Relaxed structures from a DFT study of Mg on Al's site in Y3Al5O12 (Ia-3d)

They can include metastable forms and reference structures, such as a clean host or a free molecule. Learned potentials proposed many of the starting structures, and made any amorphous part.

A periodic cell (Al19MgO48Y12, charge -1), relaxed in r2SCAN:
80
Lattice="6.0052 6.0052 -6.0052 6.0052 6.0052 6.0052 6.0052 -6.0052 -6.0052" pbc="T T T"
O 11.634 0.698 -10.121
Al 10.508 0.015 -8.975
O 13.238 2.414 -8.635
O 9.355 1.215 -8.38
Al 12.014 3.005 -7.518
O 8.423 3.381 -7.214
O 7.789 -0.389 -6.61
O 6.701 -4.111 -6.384
O 11.41 1.783 -6.397
O 12.61 4.216 -6.377
Al 9.011 -1.51 -6.006
Al 6.006 0.001 -6.007
Y 9.001 1.498 -6.006
Al 9.044 4.502 -5.993
Y 15.036 4.513 -6.017
O 6.637 1.77 -5.638
O 10.222 -0.369 -5.411
O 13.781 6.375 -5.378
O 7.898 5.628 -5.312
O 8.421 -2.627 -4.78
O 14.415 2.638 -4.789
O 9.639 3.349 -4.793
Y 6.014 -3.027 -4.512
Al 5.992 2.968 -4.504
Y 12.013 2.995 -4.513
O 6.376 -0.596 -4.219
O 12.381 0.631 -4.237
O 11.622 5.404 -4.225
O 8.643 1.219 -3.605
O 15.393 4.799 -3.591
O 9.383 7.233 -3.592
O 4.792 2.373 -3.351
O 7.212 3.589 -3.383
O 13.229 8.409 -3.37
Y 4.511 -0.002 -2.996
Al 7.517 -0.001 -3.007
Y 10.518 -0.008 -2.983
Al 9.009 3.004 -3.005
Y 7.498 6.015 -3.027
Al 10.501 6.008 -3.003
Y 13.508 6.008 -3.014
O 13.226 3.634 -2.66
O 4.787 -2.403 -2.639
O 10.805 2.419 -2.627
O 8.635 -1.226 -2.417
O 2.625 1.207 -2.42
O 9.374 4.788 -2.405
O 6.396 0.603 -1.784
O 5.637 5.376 -1.772
O 11.642 6.602 -1.791
Y 6.006 3.011 -1.498
Al 12.026 3.038 -1.506
Y 12.003 9.031 -1.494
O 8.379 2.658 -1.217
O 3.604 3.369 -1.221
O 9.597 8.634 -1.229
O 10.118 0.377 -0.697
O 4.236 -0.37 -0.632
O 7.796 6.375 -0.599
O 11.382 4.236 -0.371
Mg 0.001 0.001 -0.002
Al 6.006 0 -0.002
Y 2.981 1.493 0.007
Al 8.974 1.504 -0.017
Y 9.016 4.509 -0.003
Al 6.007 6.007 -0.002
Al 9.007 7.517 -0.005
O 5.409 1.79 0.367
O 6.607 4.224 0.387
O 11.317 10.119 0.376
O 10.229 6.394 0.6
O 9.594 2.625 1.204
Al 6.004 3.001 1.508
O 8.663 4.791 2.371
O 4.779 3.592 2.626
Al 3.003 3.004 3
Al 9.008 3.003 3.001
Al 7.509 5.991 2.966
Al 9.009 9.008 3
O 6.382 5.31 4.11

A periodic cell (Al19MgO48Y12, charge +1), relaxed in r2SCAN:
80
Lattice="6.0052 6.0052 -6.0052 6.0052 6.0052 6.0052 6.0052 -6.0052 -6.0052" pbc="T T T"
O 11.505 -0.334 -10.351
Al 10.4 -0.229 -8.878
O 13.159 2.299 -8.715
O 9.449 1.182 -8.46
Al 12.014 2.974 -7.528
O 8.471 3.366 -7.247
O 7.779 -0.307 -6.599
O 11.4 1.787 -6.386
O 12.611 4.209 -6.393
O 6.64 -4.04 -6.272
Al 8.991 -1.471 -6.011
Y 9.057 1.521 -6.005
Al 9.064 4.512 -6.014
Y 14.887 4.534 -6.024
O 6.548 1.916 -5.673
O 10.231 -0.363 -5.425
O 7.899 5.65 -5.367
O 13.777 6.416 -5.385
O 5.328 4.443 -5.202
O 8.424 -2.58 -4.766
O 14.376 2.622 -4.789
O 9.634 3.369 -4.787
Y 6.093 -2.738 -4.519
Y 11.999 2.991 -4.494
Al 6.029 2.949 -4.381
O 6.374 -0.497 -4.244
O 12.372 0.619 -4.24
O 11.632 5.409 -4.232
O 8.643 1.22 -3.628
O 15.23 4.721 -3.57
O 9.375 7.239 -3.579
O 13.261 8.415 -3.387
O 4.771 2.392 -3.309
O 7.255 3.573 -3.32
Al 3.078 -3.013 -3.036
Y 4.493 0.036 -2.969
Al 7.513 0.031 -2.995
Y 10.496 -0.041 -3.029
Al 9.036 2.986 -2.985
Al 14.935 2.968 -2.981
Y 7.555 5.921 -3.034
Al 10.514 6.022 -3.014
Y 13.479 6.023 -3.025
Al 9.019 9.001 -3.004
O 4.831 -2.353 -2.65
O 10.791 2.385 -2.605
O 13.174 3.609 -2.626
O 8.573 -1.256 -2.43
O 2.581 1.193 -2.388
O 9.392 4.796 -2.412
O 6.399 0.63 -1.775
O 5.673 5.397 -1.762
O 11.638 6.667 -1.814
Y 12.093 9.024 -1.587
Al 11.976 3.052 -1.481
Y 6.027 2.989 -1.445
O 8.412 2.66 -1.192
O 3.582 3.399 -1.217
O 9.659 8.712 -1.173
O 10.123 0.317 -0.719
O 4.247 -0.347 -0.634
O 7.815 6.387 -0.622
O 11.378 4.321 -0.402
Mg 12.094 0.113 -0.221
Al 5.996 0.013 -0.003
Y 3.005 1.522 0.036
Al 9.03 1.499 -0.018
Y 9.025 4.522 0.005
Al 6.027 6.021 0.001
Al 11.979 6.094 -0.034
Al 9.013 7.534 -0.005
O 5.392 1.796 0.384
O 6.626 4.232 0.388
O 10.229 6.426 0.608
O 9.725 2.587 1.202
Al 6.015 3.011 1.496
O 8.688 4.779 2.347
O 4.786 3.582 2.621
Al 7.515 5.968 2.926
O 6.39 5.261 4.073

A periodic cell (Al19MgO48Y12, atomic moments summing to 0.9 μB), relaxed in r2SCAN:
80
Lattice="6.0052 6.0052 -6.0052 6.0052 6.0052 6.0052 6.0052 -6.0052 -6.0052" pbc="T T T"
O 11.632 0.703 -10.12
Al 10.505 0.02 -8.973
O 13.238 2.413 -8.634
O 9.349 1.219 -8.38
Al 12.014 3.006 -7.515
O 8.414 3.385 -7.217
O 7.785 -0.384 -6.607
O 6.706 -4.109 -6.39
O 11.407 1.783 -6.397
O 12.614 4.218 -6.376
Al 9.006 -1.507 -6.004
Y 9.009 1.496 -6.012
Al 9.044 4.499 -5.993
Y 15.022 4.508 -6.021
O 6.637 1.77 -5.63
O 10.223 -0.371 -5.407
O 13.783 6.376 -5.379
O 7.895 5.628 -5.309
O 8.417 -2.627 -4.778
O 14.418 2.636 -4.79
O 9.636 3.349 -4.79
Y 6.011 -3.016 -4.507
Al 5.993 2.965 -4.495
Y 12.011 2.996 -4.514
O 6.375 -0.604 -4.22
O 12.383 0.628 -4.237
O 11.626 5.403 -4.226
O 8.639 1.217 -3.609
O 15.399 4.797 -3.596
O 9.381 7.231 -3.594
O 7.215 3.596 -3.385
O 13.228 8.41 -3.374
O 4.791 2.372 -3.346
Y 4.51 0.003 -2.996
Al 7.513 -0.004 -3.005
Y 10.516 -0.009 -2.992
Al 3.005 3.004 -3.005
Al 9.009 3.003 -3.005
Y 7.499 6.014 -3.014
Al 10.505 6.009 -3.005
Y 13.51 6.004 -3.013
O 13.228 3.635 -2.664
O 4.787 -2.402 -2.635
O 10.803 2.409 -2.626
O 8.636 -1.225 -2.415
O 2.622 1.211 -2.412
O 9.378 4.79 -2.401
O 6.395 0.603 -1.783
O 5.634 5.378 -1.773
O 11.644 6.607 -1.791
Y 6.007 3.013 -1.498
Al 12.026 3.039 -1.516
Y 12.006 9.023 -1.499
O 8.381 2.658 -1.22
O 3.601 3.372 -1.219
O 9.6 8.63 -1.232
O 10.122 0.378 -0.697
O 4.234 -0.371 -0.631
O 7.794 6.379 -0.602
O 11.38 4.231 -0.379
Mg 0.001 0.001 -0.002
Al 6.006 0.001 -0.002
Y 2.995 1.497 0.007
Al 8.972 1.508 -0.017
Y 9.007 4.51 -0.001
Al 6.006 6.007 -0.003
Al 12.01 6.004 -0.003
Al 9.012 7.513 -0.004
O 5.405 1.79 0.366
O 6.611 4.226 0.386
O 11.31 10.109 0.378
O 10.231 6.387 0.599
O 9.6 2.623 1.206
Al 6.003 3.002 1.503
O 8.665 4.79 2.372
O 4.78 3.593 2.625
Al 3.003 3.003 3
Al 9.008 3.004 2.999
Al 7.513 5.993 2.965
O 6.386 5.309 4.115

A periodic cell (Al19MgO48Y12, charge -1), relaxed in r2SCAN:
80
Lattice="6.0052 6.0052 -6.0052 6.0052 6.0052 6.0052 6.0052 -6.0052 -6.0052" pbc="T T T"
O 11.633 0.588 -10.229
Al 10.511 -0.003 -9.001
O 13.194 2.407 -8.639
O 9.389 1.224 -8.41
Al 11.993 2.997 -7.506
O 8.41 3.361 -7.218
O 7.828 -0.368 -6.59
O 6.605 -4.223 -6.361
O 11.391 1.8 -6.356
O 12.647 4.204 -6.415
Al 9.03 -1.5 -6.001
Al 6.032 0.018 -6.007
Al 12.013 0.009 -5.994
Y 9.01 1.503 -5.989
Al 9.006 4.496 -6.002
Y 15.014 4.497 -6.01
Al 6.007 5.991 -6.005
Al 12.036 5.981 -5.992
O 6.643 1.795 -5.583
O 10.237 -0.368 -5.385
O 7.777 5.609 -5.415
O 13.833 6.367 -5.408
O 8.376 -2.59 -4.794
O 14.415 2.638 -4.782
O 9.598 3.382 -4.768
Y 6.006 -2.995 -4.502
Al 5.987 3.001 -4.492
Y 12.014 3.045 -4.496
O 11.767 5.317 -4.264
O 6.373 -0.599 -4.212
O 12.382 0.601 -4.208
O 9.251 7.266 -3.681
O 8.646 1.21 -3.593
O 15.394 4.775 -3.587
O 4.779 2.384 -3.362
O 7.189 3.591 -3.362
O 13.245 8.419 -3.39
Al 8.986 -3.016 -3.019
Y 4.502 -0.004 -2.998
Al 7.509 -0.004 -2.996
Y 10.517 -0.002 -2.997
Al 3.003 2.994 -2.986
Al 8.984 3.005 -2.976
Y 7.521 6.003 -2.997
Mg 10.51 6.001 -2.994
Y 13.501 6.002 -2.998
O 4.78 -2.392 -2.631
O 10.793 2.407 -2.621
O 13.244 3.585 -2.605
O 8.647 -1.219 -2.401
O 2.634 1.207 -2.395
O 9.252 4.736 -2.312
O 6.371 0.592 -1.782
O 5.627 5.411 -1.77
O 11.77 6.686 -1.731
Y 6.006 2.99 -1.492
Al 12.015 2.997 -1.491
Y 12.015 8.96 -1.498
O 8.374 2.582 -1.2
O 3.626 3.357 -1.194
O 9.597 8.623 -1.226
O 4.222 -0.38 -0.587
O 10.237 0.362 -0.609
O 7.777 6.395 -0.578
O 11.424 4.231 -0.376
Y 3.001 1.497 0.048
Al 9.029 1.493 0.008
Y 9.007 4.504 -0.038
Al 9.007 7.508 0.008
O 5.417 1.768 0.387
O 6.606 4.217 0.368
O 11.39 10.204 0.364
O 10.229 6.379 0.599
O 9.632 2.642 1.205
Al 6.01 3.001 1.502
O 8.639 4.791 2.406
O 4.787 3.592 2.632
Al 9.01 3.005 2.997
Al 7.507 6.002 3.009
O 6.376 5.399 4.22

A periodic cell (Al19MgO48Y12, charge +1), relaxed in r2SCAN:
80
Lattice="6.0052 6.0052 -6.0052 6.0052 6.0052 6.0052 6.0052 -6.0052 -6.0052" pbc="T T T"
O 11.654 0.617 -10.218
Al 10.517 0.017 -9.008
O 13.299 2.391 -8.659
O 9.371 1.222 -8.396
Al 12.035 2.999 -7.514
O 8.417 3.371 -7.196
O 7.846 -0.404 -6.516
O 6.618 -4.183 -6.387
O 11.406 1.775 -6.402
O 12.554 4.23 -6.321
Al 9.059 -1.525 -5.953
Al 6.09 0.036 -5.959
Al 12.008 0.001 -6.007
Y 9.001 1.497 -5.984
Al 9.02 4.518 -5.972
Y 15.014 4.507 -5.963
O 6.658 1.8 -5.543
O 10.254 -0.372 -5.358
O 7.778 5.662 -5.399
O 13.739 6.337 -5.369
O 14.41 2.641 -4.802
O 8.516 -2.739 -4.735
O 9.628 3.391 -4.75
Y 5.997 -3.01 -4.529
Y 11.987 2.902 -4.524
Al 5.968 3.014 -4.501
O 11.344 5.71 -4.268
O 6.389 -0.648 -4.219
O 12.375 0.63 -4.205
O 10.033 6.492 -4.055
O 8.648 1.219 -3.609
O 15.385 4.818 -3.62
O 4.756 2.406 -3.378
O 7.183 3.603 -3.39
O 13.242 8.446 -3.406
Y 4.485 0.019 -3.055
Al 3.021 -2.982 -2.982
Al 7.487 0.046 -3.019
Y 10.52 0.041 -2.959
Al 8.945 2.966 -2.957
Al 15.002 3.043 -3.022
Y 7.529 5.928 -3.008
Y 13.536 6.11 -3.016
Al 8.979 -2.792 -2.926
O 4.825 -2.422 -2.654
O 13.15 3.709 -2.72
O 10.78 2.407 -2.619
O 2.599 1.26 -2.419
Mg 10.649 5.602 -2.412
O 8.612 -1.133 -2.343
O 9.103 4.645 -2.183
O 6.335 0.614 -1.836
O 5.658 5.403 -1.809
O 11.902 6.742 -1.671
Y 5.986 3.042 -1.52
Al 12.028 3.012 -1.526
Y 12.052 8.995 -1.487
O 9.581 8.599 -1.27
O 8.306 2.527 -1.178
O 3.568 3.397 -1.237
O 4.195 -0.375 -0.7
O 10.21 0.368 -0.565
O 7.766 6.398 -0.583
O 11.393 4.29 -0.487
Al 5.964 0.057 -0.097
Y 3.025 1.476 -0.108
Al 12.003 0.006 0.006
Al 8.973 1.473 0.038
Al 9.002 7.499 -0.001
Y 8.908 4.463 0.057
O 5.41 1.848 0.273
O 6.586 4.24 0.387
O 11.38 10.218 0.357
O 10.231 6.365 0.566
O 9.623 2.623 1.221
Al 5.973 2.998 1.494
O 8.641 4.803 2.429
O 4.765 3.583 2.662
Al 7.501 6.014 3.015
O 6.368 5.426 4.226

A periodic cell (Al19MgO48Y12, charge +3), relaxed in r2SCAN:
80
Lattice="6.0052 6.0052 -6.0052 6.0052 6.0052 6.0052 6.0052 -6.0052 -6.0052" pbc="T T T"
Al 12.002 0.007 -11.986
O 11.656 0.625 -10.209
Al 10.512 0.016 -9.014
O 13.289 2.397 -8.652
O 9.383 1.233 -8.393
Al 12.02 3.005 -7.515
O 8.413 3.377 -7.193
O 7.849 -0.387 -6.519
O 6.619 -4.197 -6.374
O 11.399 1.766 -6.411
O 12.544 4.237 -6.323
Al 11.994 -0.006 -6.007
Y 9.019 1.501 -5.996
Al 9.02 4.528 -5.992
Y 15.011 4.515 -5.969
Al 9.049 -1.535 -5.95
Al 6.097 0.058 -5.942
O 6.654 1.808 -5.545
O 10.247 -0.387 -5.354
O 7.822 5.682 -5.354
O 13.715 6.369 -5.385
O 14.4 2.638 -4.811
O 9.656 3.425 -4.753
O 8.503 -2.752 -4.739
Y 5.999 -3.006 -4.518
Y 12.039 2.848 -4.539
Al 5.959 3.026 -4.5
O 11.333 5.619 -4.252
O 6.381 -0.643 -4.227
O 12.369 0.604 -4.211
O 10.21 6.382 -3.941
O 8.651 1.23 -3.637
O 15.377 4.827 -3.634
O 4.74 2.412 -3.388
O 7.171 3.605 -3.382
O 13.241 8.452 -3.403
Y 4.478 0.039 -3.063
Al 3.021 -2.971 -2.979
Al 7.487 0.06 -3.041
Al 8.932 2.96 -3.011
Al 14.993 3.053 -3.037
Y 7.479 5.96 -2.965
Y 13.578 6.137 -3.022
Al 8.955 -2.772 -2.921
Y 10.515 0.04 -2.95
O 4.815 -2.406 -2.656
O 13.135 3.731 -2.718
O 10.784 2.415 -2.634
O 2.578 1.271 -2.425
O 8.6 -1.115 -2.346
O 9.108 4.643 -2.243
Mg 10.803 5.353 -2.243
O 6.349 0.659 -1.85
O 5.635 5.397 -1.801
O 11.905 6.74 -1.684
Y 5.951 3.046 -1.521
Al 12.045 2.97 -1.529
Y 12.035 9.011 -1.484
O 9.578 8.62 -1.271
O 8.33 2.566 -1.205
O 3.556 3.403 -1.248
O 4.199 -0.352 -0.694
O 10.208 0.38 -0.568
O 7.76 6.391 -0.593
O 11.39 4.293 -0.534
Al 5.981 0.046 -0.156
Y 2.98 1.492 -0.154
Al 8.984 1.489 0.035
Al 9 7.506 -0.021
Y 8.873 4.493 0.112
O 5.371 1.812 0.321
O 6.575 4.224 0.378
O 11.385 10.236 0.363
O 10.226 6.359 0.551
O 9.617 2.641 1.215
Al 5.965 3.001 1.503
O 8.64 4.811 2.425
O 4.747 3.575 2.657
Al 7.492 6.01 3.018
O 6.375 5.427 4.243

A periodic cell (Al19MgO48Y12, charge +3, atomic moments summing to 1.7 μB), relaxed in r2SCAN:
80
Lattice="6.0052 6.0052 -6.0052 6.0052 6.0052 6.0052 6.0052 -6.0052 -6.0052" pbc="T T T"
O 11.649 0.599 -10.261
Al 10.535 0 -9.029
Al 9.041 2.991 -9.014
O 13.245 2.495 -8.654
O 9.413 1.203 -8.402
Al 11.999 3.026 -7.491
O 8.451 3.378 -7.227
O 7.816 -0.367 -6.632
O 6.612 -4.212 -6.412
O 11.449 1.748 -6.42
O 12.523 4.25 -6.278
Al 9.042 -1.493 -6.043
Y 9.043 1.501 -6.027
Al 9.068 4.504 -6.01
Y 15.047 4.477 -6.013
Al 6.089 -0.084 -5.926
O 6.575 1.735 -5.741
O 7.791 5.605 -5.471
O 10.262 -0.374 -5.442
O 13.744 6.325 -5.397
O 8.405 -2.582 -4.822
O 14.374 2.659 -4.763
O 9.694 3.406 -4.772
Al 5.98 2.93 -4.566
Y 6.014 -3.032 -4.526
Y 12.026 2.838 -4.503
O 12.428 0.575 -4.274
O 6.374 -0.625 -4.213
O 8.672 1.186 -3.68
O 15.42 4.786 -3.638
O 9.081 7.305 -3.604
O 4.771 2.351 -3.423
O 7.228 3.509 -3.438
O 13.272 8.411 -3.393
Y 7.432 5.772 -3.208
Al 7.539 -0.001 -3.054
O 11.332 6.021 -3.146
Al 8.976 -2.885 -3.044
Y 4.502 -0.008 -3.018
Y 10.525 -0.019 -3.046
Al 9.032 2.927 -3.015
Al 3.009 3.009 -3.005
Y 13.632 6.005 -3.029
O 13.199 3.666 -2.694
O 4.807 -2.386 -2.644
O 10.813 2.35 -2.639
O 8.651 -1.192 -2.364
O 2.629 1.218 -2.418
O 9.306 4.697 -2.321
Mg 9.848 6.564 -1.96
O 6.401 0.635 -1.878
O 11.774 6.661 -1.909
O 5.671 5.348 -1.85
Y 5.995 2.993 -1.536
Al 12.015 3.029 -1.529
Y 12.123 9.124 -1.534
O 8.381 2.576 -1.228
O 3.617 3.362 -1.247
O 9.611 8.494 -1.231
O 7.859 6.352 -0.698
O 4.259 -0.341 -0.593
O 10.208 0.336 -0.61
O 11.424 4.234 -0.388
Al 6.056 0.065 -0.22
Al 6.025 5.963 -0.068
Al 11.995 0.014 -0.05
Y 2.959 1.512 -0.042
Al 8.996 1.459 -0.003
Y 8.958 4.413 0.069
Al 8.936 7.506 0.117
O 6.606 4.183 0.345
O 11.412 10.208 0.348
O 5.41 1.724 0.373
O 10.229 6.344 0.433
O 9.626 2.583 1.212
Al 6.014 2.957 1.49
O 8.663 4.789 2.38
O 4.791 3.559 2.634
Al 7.523 5.998 2.986
O 6.372 5.406 4.181

A periodic cell (Al19MgO48Y12, atomic moments summing to 0.9 μB), relaxed in r2SCAN:
80
Lattice="6.0052 6.0052 -6.0052 6.0052 6.0052 6.0052 6.0052 -6.0052 -6.0052" pbc="T T T"
O 11.631 0.595 -10.229
Al 10.507 -0.002 -9.006
O 13.199 2.408 -8.642
O 9.383 1.221 -8.409
Al 11.99 2.996 -7.507
O 8.407 3.366 -7.219
O 7.814 -0.366 -6.596
O 6.605 -4.219 -6.368
O 11.389 1.795 -6.365
O 12.644 4.207 -6.42
Al 9.025 -1.498 -6.009
Al 6.026 0.016 -5.995
Al 12.006 0.005 -6
Y 9.007 1.505 -5.995
Al 9.004 4.5 -6.003
Y 15.012 4.499 -6.011
Al 12.032 5.983 -6.01
O 6.639 1.794 -5.586
O 10.23 -0.366 -5.393
O 7.774 5.616 -5.412
O 13.82 6.369 -5.41
O 8.372 -2.584 -4.796
O 14.412 2.636 -4.789
O 9.604 3.388 -4.77
Y 6.005 -2.996 -4.507
Al 5.986 3.006 -4.498
Y 12.021 3.024 -4.505
O 11.763 5.326 -4.274
O 6.368 -0.604 -4.214
O 12.381 0.6 -4.215
O 9.251 7.281 -3.677
O 8.641 1.211 -3.602
O 15.388 4.78 -3.597
O 4.781 2.388 -3.368
O 7.194 3.595 -3.363
O 13.242 8.414 -3.391
Al 8.987 -2.991 -3.018
Y 4.498 -0.001 -3.001
Al 7.504 -0.001 -3
Y 10.514 -0.001 -3.001
Al 3.004 2.997 -2.995
Al 8.988 2.991 -2.982
Y 7.506 6.003 -3.003
Mg 10.511 6.001 -2.999
Y 13.51 6.004 -3.003
O 4.781 -2.392 -2.635
O 10.795 2.403 -2.63
O 13.241 3.593 -2.613
O 8.642 -1.212 -2.398
O 2.632 1.212 -2.4
O 9.253 4.731 -2.324
O 6.367 0.6 -1.787
O 5.627 5.406 -1.778
O 11.765 6.682 -1.728
Y 6.004 2.989 -1.495
Al 12.013 2.999 -1.499
Y 12.022 8.982 -1.498
O 8.371 2.584 -1.205
O 3.623 3.362 -1.204
O 9.603 8.619 -1.232
O 4.216 -0.372 -0.593
O 10.23 0.364 -0.609
O 7.774 6.391 -0.592
O 11.409 4.234 -0.387
Y 2.988 1.505 0.026
Al 9.024 1.496 0.006
Y 8.992 4.497 -0.023
Al 9.004 7.507 0.002
Al 12.006 12.002 -0.002
O 5.403 1.768 0.391
O 6.604 4.216 0.366
O 11.389 10.211 0.362
O 10.222 6.374 0.595
O 9.63 2.64 1.207
Al 6.007 3.004 1.502
O 8.637 4.789 2.402
O 4.79 3.599 2.634
Al 9.009 3.004 2.998
Al 7.507 6.003 3.004
O 6.376 5.402 4.218

A periodic cell (Al19MgO48Y12, charge +2, atomic moments summing to 0.9 μB), relaxed in r2SCAN:
80
Lattice="6.0052 6.0052 -6.0052 6.0052 6.0052 6.0052 6.0052 -6.0052 -6.0052" pbc="T T T"
Al 12.005 0.004 -11.985
O 11.658 0.622 -10.209
Al 10.517 0.016 -9.01
O 13.284 2.402 -8.657
O 9.388 1.232 -8.391
Al 12.02 3.004 -7.51
O 8.414 3.374 -7.198
O 7.853 -0.394 -6.519
O 6.623 -4.193 -6.375
O 11.403 1.765 -6.407
O 12.542 4.232 -6.313
Al 11.993 -0.011 -5.998
Al 6.104 0.057 -5.956
Y 9.013 1.504 -5.976
Al 9.019 4.513 -5.984
Y 15.015 4.509 -5.958
Al 9.057 -1.526 -5.949
O 6.656 1.807 -5.545
O 13.716 6.344 -5.367
O 10.249 -0.376 -5.347
O 7.828 5.683 -5.348
O 14.407 2.636 -4.806
O 8.514 -2.755 -4.738
O 9.653 3.414 -4.747
Y 5.988 -3.005 -4.528
Y 12.024 2.843 -4.528
Al 5.965 3.018 -4.497
O 6.389 -0.647 -4.231
O 12.37 0.608 -4.2
O 11.335 5.662 -4.245
O 10.189 6.404 -3.984
O 8.653 1.235 -3.619
O 15.384 4.822 -3.623
O 4.745 2.406 -3.382
O 7.17 3.604 -3.379
O 13.243 8.445 -3.404
Y 4.48 0.025 -3.08
Al 3.021 -2.976 -2.982
Al 7.489 0.061 -3.04
Al 8.934 2.976 -2.973
Al 15 3.05 -3.033
Y 13.584 6.13 -2.987
Al 8.959 -2.773 -2.919
Y 10.514 0.046 -2.948
Y 7.478 5.946 -2.947
O 4.82 -2.408 -2.655
O 13.141 3.723 -2.722
O 10.788 2.414 -2.625
O 2.585 1.265 -2.425
O 8.601 -1.118 -2.344
Mg 10.776 5.385 -2.251
O 9.098 4.675 -2.234
O 6.333 0.635 -1.86
O 5.633 5.393 -1.794
O 11.902 6.742 -1.691
Y 5.983 3.033 -1.516
Al 12.046 2.981 -1.527
Y 12.046 8.996 -1.484
O 9.57 8.615 -1.27
O 8.317 2.545 -1.181
O 3.563 3.401 -1.243
O 4.198 -0.362 -0.684
O 10.208 0.369 -0.557
O 7.754 6.395 -0.58
O 11.39 4.295 -0.534
Al 5.986 0.05 -0.159
Y 2.987 1.487 -0.164
Al 8.97 1.477 0.038
Al 9.001 7.498 -0.014
Y 8.88 4.464 0.064
O 5.38 1.813 0.314
O 6.577 4.227 0.382
O 11.39 10.228 0.363
O 10.23 6.356 0.549
O 9.621 2.627 1.22
Al 5.973 2.999 1.499
O 8.639 4.805 2.421
O 4.753 3.562 2.662
Al 7.496 6.003 3.019
O 6.375 5.428 4.245

A periodic cell (Al39MgO96Y24, charge -1), relaxed in r2SCAN:
160
Lattice="0 0 -12.0104 0 12.0104 0 12.0104 0 0" pbc="T T T"
Y 2.978 1.492 -12
Y 9.016 4.508 -12.008
Al 9.003 7.514 -12.008
Al 3.04 10.505 -11.996
O 5.4 1.79 -11.64
O 6.603 4.221 -11.637
O 0.63 7.772 -11.64
O 11.316 10.113 -11.634
O 7.771 0.37 -11.381
O 4.218 5.638 -11.411
O 10.223 6.39 -11.399
O 1.898 11.634 -11.317
O 9.587 2.631 -10.803
O 2.428 3.384 -10.776
O 8.402 8.64 -10.786
O 3.632 9.349 -10.794
Y 0.01 2.979 -10.518
Al 5.999 3.006 -10.507
Y 6.009 9.007 -10.51
Al 11.995 8.97 -10.505
O 0.37 5.4 -10.22
O 6.374 6.611 -10.221
O 5.62 11.398 -10.223
O 11.634 0.695 -10.113
O 3.384 1.234 -9.583
O 8.635 4.792 -9.612
O 2.636 7.213 -9.608
O 9.379 10.803 -9.588
O 7.213 2.402 -9.375
O 4.798 3.622 -9.368
O 1.208 9.587 -9.38
O 10.793 8.378 -9.349
Y 1.492 0.01 -9.032
Al 10.505 0.015 -8.971
Al 3.01 3.01 -9
Al 9.005 3 -9.009
Al 1.503 5.999 -9.005
Y 4.504 6.008 -9.01
Al 7.505 6.006 -9.006
Y 10.51 6.002 -9.007
Al 3.001 9.004 -9.011
Al 9.01 9.009 -9.005
Al 4.496 12.007 -9.003
Y 7.502 12.008 -9.017
O 1.234 2.427 -8.626
O 10.786 3.608 -8.641
O 4.791 8.396 -8.632
O 7.219 9.612 -8.635
O 9.348 1.217 -8.378
O 2.643 4.798 -8.388
O 8.632 7.218 -8.396
O 3.369 10.787 -8.402
O 5.638 0.598 -7.793
O 6.373 5.402 -7.791
O 0.372 6.603 -7.79
O 11.64 11.38 -7.772
Y 6.007 3 -7.506
Al 12.008 3.007 -7.515
Y 0.002 9.017 -7.502
Al 6.005 9.006 -7.505
O 3.622 2.642 -7.212
O 8.396 3.378 -7.219
O 2.398 8.635 -7.218
O 9.608 9.375 -7.214
O 1.79 0.37 -6.611
O 10.222 5.637 -6.61
O 4.219 6.373 -6.608
O 7.789 11.637 -6.603
O 11.399 1.787 -6.391
O 0.599 4.218 -6.373
O 6.608 7.791 -6.373
O 5.399 10.221 -6.374
Al 0 0 -6.005
Al 6.005 0 -6.005
Al 3.005 1.502 -6.012
Y 9.007 1.5 -6.002
Y 3 4.504 -6.003
Al 9.006 4.506 -6.006
Al 0 6.005 -6.005
Al 6.005 6.005 -6.005
Al 3.004 7.504 -6.004
Y 9.01 7.506 -6.007
Y 3.003 10.509 -6.009
Al 9.005 10.508 -5.999
O 6.611 1.788 -5.637
O 5.402 4.219 -5.637
O 11.412 7.792 -5.637
O 0.612 10.223 -5.62
O 4.221 0.373 -5.408
O 7.791 5.637 -5.402
O 1.788 6.373 -5.4
O 10.22 11.64 -5.4
O 2.403 2.635 -4.797
O 9.612 3.375 -4.792
O 3.614 8.632 -4.792
O 8.388 9.368 -4.798
Al 6.006 3.004 -4.506
Y 12.008 2.993 -4.509
Al 0.003 9.004 -4.496
Y 6.003 9.01 -4.504
O 0.37 0.629 -4.238
O 11.637 5.407 -4.221
O 5.637 6.608 -4.219
O 6.372 11.412 -4.218
O 8.641 1.224 -3.608
O 3.378 4.791 -3.615
O 9.367 7.212 -3.622
O 2.662 10.793 -3.632
O 4.792 2.398 -3.375
O 7.219 3.614 -3.378
O 1.224 8.402 -3.37
O 10.776 9.583 -3.384
Y 4.508 0.002 -2.993
Al 7.515 0.003 -3.007
Al 3 3.001 -3.006
Al 9.009 3.005 -3
Y 1.5 6.008 -3.003
Al 4.505 6.004 -3.004
Y 7.506 6.002 -3
Al 10.507 6.011 -3.006
Al 3.006 9.01 -3.001
Al 9 9 -3.01
Al 1.505 11.995 -3.04
Y 10.518 12 -2.978
O 1.217 3.632 -2.662
O 10.802 2.423 -2.631
O 7.212 8.388 -2.643
O 4.797 9.608 -2.635
O 2.631 1.207 -2.422
O 9.374 4.797 -2.403
O 3.375 7.218 -2.398
O 8.626 10.776 -2.427
O 0.376 11.316 -1.898
O 6.39 0.612 -1.787
O 5.636 5.399 -1.789
O 11.64 6.61 -1.79
Al 0.015 3.04 -1.505
Y 6.002 3.003 -1.5
Al 6.011 9.004 -1.503
Y 12 9.031 -1.492
O 8.378 2.661 -1.217
O 3.608 3.37 -1.224
O 9.582 8.626 -1.234
O 2.423 9.379 -1.208
O 10.113 0.376 -0.694
O 1.787 5.62 -0.612
O 7.792 6.373 -0.599
O 4.239 11.64 -0.629
O 0.694 1.898 -0.376
O 11.38 4.238 -0.371
O 5.407 7.789 -0.373
O 6.61 10.22 -0.371
Mg 0 0 0
Al 6.005 0 0
Al 8.97 1.505 -0.015
Al 3.007 4.496 -0.003
Al 0 6.005 0
Al 6.005 6.005 0
Y 2.994 7.502 -0.002
Y 9.032 10.518 -0.01
